Magnetic moments of EuCo2Ga3 (Cmcm)

The starting structure is Materials Project mp-22545.

VASP relaxed the atoms and the lattice in PBE+U, with PBE PAW potentials (Co, Ga_d, Eu), a 520 eV cutoff, Gaussian smearing of 0.1 eV, U = 6 eV on Eu f and 4×4×5 k-points along the computed cell's own vectors. The spins are collinear and spin–orbit coupling is left out, so no moment has an orbital part. An atom's moment is the part within a sphere round it, so the atoms' moments needn't add up to the cell's. In a test, a search of spin orders like the one below ended with antiparallel spins for three in four known antiferromagnets, and with parallel ones for seven in eight ferromagnets.

Computing times, on virtual CPUs of a shared Intel Xeon server
Method | k-points | Work | Runs | Total CPU time
PBE+U (VASP) | 4×4×5 | 1 cell of 12 atoms, relaxed | 5 | 12 h
A total includes any relaxation, mostly from another method's geometry, and further runs for band edges, spin states, other properties or references, whose cells and meshes can differ.

The PBE+U formation energy is against the pure elements, each relaxed by the same method, and has no fitted corrections. In a test on known compounds, such values lay typically 0.05 eV per atom from measured enthalpies, and over 0.18 in one case of ten. It doesn't show whether the crystal is stable against other compounds.

The crystal is orthorhombic, Cmcm (No. 63), with a = 10.062 Å, b = 7.715 Å, c = 5.283 Å. These and the sites are of the conventional cell, and the computed one has 12 atoms.

Element | Site | Position | Spin moment in PBE+U (μB)
Co | 8e | 0.1995, 0, 0 | −0.02
Ga | 8g | 0.3014, 0.2220, 1/4 | 0.00
Ga | 4c | 0, 0.0563, 3/4 | 0.00
Eu | 4c | 0, 0.3452, 1/4 | 6.74

Net spin moment of the 12-atom cell: PBE+U gives 14.26 μB
Formation energy: PBE+U gives −0.373 eV/atom
Volume: PBE+U gives 17.09 Å³ per atom

In PBE+U the state given has parallel spins, and no gap or one of under 0.1 eV. Its spins started with sizes of 2.5 μB on Co and 7 μB on Eu. The crystal was first relaxed from a start with the spin of Eu opposed to those of the 3d metals, and two other patterns of signs were then tried at that geometry. The first state is the one given. The nearest other had antiparallel spins that cancel, and lay 8 meV per atom of Eu above it. So small a difference leaves the true order open. The relaxation kept the symmetry of the atoms and their starting spins. Any distortions of under 0.02 Å were then averaged out.

The measured lattice constant a is 10.126 Å (Crystallography Open Database entry 1525273, 1986), while PBE+U gives 10.062 Å. The measured lattice constant b is 7.691 Å (Crystallography Open Database entry 1525273, 1986), while PBE+U gives 7.715 Å. The measured lattice constant c is 5.191 Å (Crystallography Open Database entry 1525273, 1986), while PBE+U gives 5.283 Å.